Relaxed structures: NiAs

In NiAs, every As atom was replaced by Se or Sb. Each began in the structure of NiAs, and the atoms and the lattice relaxed within its symmetry.

NiSb (P63/mmc), held on the lattice of NiAs, spin-polarized, relaxed in r2SCAN:
{"group": "P6_3/mmc", "cell": {"a": 3.603, "c": 5.012}, "sites": [["Ni", "2a", 0, 0, 0], ["Sb", "2c", "1/3", "2/3", 0.25]]}
